Relaxed structures: Ni2ZnGe

In Ni2ZnGe, every Ge atom was replaced by Si or Ti. Each began in the structure of Ni2ZnGe, and the atoms and the lattice relaxed within its symmetry.

Ni2ZnGe (Fm-3m), relaxed in LDA (VASP):
{"group": "Fm-3m", "cell": {"a": 5.677}, "sites": [["Ge", "4b", 0, 0, 0.5], ["Ni", "8c", 0.25, 0.25, 0.25], ["Zn", "4a", 0, 0, 0]]}

Ni2ZnSi (Fm-3m), relaxed in PBEsol (our DFT code):
{"group": "Fm-3m", "cell": {"a": 5.619}, "sites": [["Ni", "8c", 0.25, 0.25, 0.25], ["Si", "4b", 0, 0, 0.5], ["Zn", "4a", 0, 0, 0]]}

Ni2ZnSi (Fm-3m), relaxed in r2SCAN (our DFT code):
{"group": "Fm-3m", "cell": {"a": 5.625}, "sites": [["Ni", "8c", 0.25, 0.25, 0.25], ["Si", "4b", 0, 0, 0.5], ["Zn", "4a", 0, 0, 0]]}

Ni2ZnTi (Fm-3m), relaxed in PBEsol (our DFT code):
{"group": "Fm-3m", "cell": {"a": 5.789}, "sites": [["Ni", "8c", 0.25, 0.25, 0.25], ["Ti", "4b", 0, 0, 0.5], ["Zn", "4a", 0, 0, 0]]}

Ni2ZnTi (Fm-3m), relaxed in LDA (VASP):
{"group": "Fm-3m", "cell": {"a": 5.73}, "sites": [["Ni", "8c", 0.25, 0.25, 0.25], ["Ti", "4b", 0, 0, 0.5], ["Zn", "4a", 0, 0, 0]]}

Ni2ZnSi (Fm-3m), held on the lattice of Ni2ZnGe, spin-polarized, relaxed in PBEsol (our DFT code):
{"group": "Fm-3m", "cell": {"a": 5.723}, "sites": [["Ni", "8c", 0.25, 0.25, 0.25], ["Si", "4b", 0, 0, 0.5], ["Zn", "4a", 0, 0, 0]]}

Ni2ZnSi (Fm-3m), held on the lattice of Ni2ZnGe, spin-polarized, relaxed in r2SCAN (our DFT code):
{"group": "Fm-3m", "cell": {"a": 5.736}, "sites": [["Ni", "8c", 0.25, 0.25, 0.25], ["Si", "4b", 0, 0, 0.5], ["Zn", "4a", 0, 0, 0]]}
